Crystal record: CdHgZn2Se4 (P3m1)

CdHgZn2Se4 was modelled from CdHgZn2S4 (P3m1; itself made from ZnS by substitution) by replacing S by Se.

How was it computed?
Structure relaxed by PBEsol in the program GPAW. Relaxed separately: the machine-learned potential PET-OMAD-S.

Computing times, on virtual CPUs of a shared server
Method | k-points | One run
PBEsol (GPAW) | 8×8×2 | 2.6 min on 2 CPUs
PET-OMAD-S | n/a | under 1 s on 1 CPU
One run is the wall time to compute the 8-atom cell from scratch, at fixed geometry with those k-points, plus any analysis of its bands, orbitals and charges, which differs between methods.

Spin-orbit coupling is left out of the properties listed below, though the crystal holds Hg.

Where are the atoms?
The crystal is trigonal (P3m1). Its primitive cell in extended XYZ format, in Å:
8
Lattice="2.0655 -3.5775 0 -4.1309 0 0 0 0 -13.7226" pbc="T T T"
Se -2.065 -1.192 -11.154
Se 0 -2.385 -7.977
Se -2.065 -1.192 -4.349
Se 0 -2.385 -0.618
Zn -2.065 -1.192 -13.603
Zn 0 -2.385 -10.414
Cd -2.065 -1.192 -6.959
Hg 0 -2.385 -3.249

Zn has 4 Se at 2.44 to 2.50 Å; Cd has 4 Se at 2.59 to 2.61 Å; Hg has 4 Se at 2.63 Å.

What does the calculation predict?
Method | Band gap (eV) | Formation energy (eV/atom) | Volume per atom (Å³) | Bulk modulus (GPa)
PBEsol | 0.13 | −0.501 | 25.35 | n/a
PET-OMAD-S | n/a | −0.499 | 25.33 | 55

The PBEsol gap is so narrow that the bands may be crossed or inverted.

What is known of its stability?
At 0 K, PET-OMAD-S finds no imaginary vibration in a supercell of 32 atoms.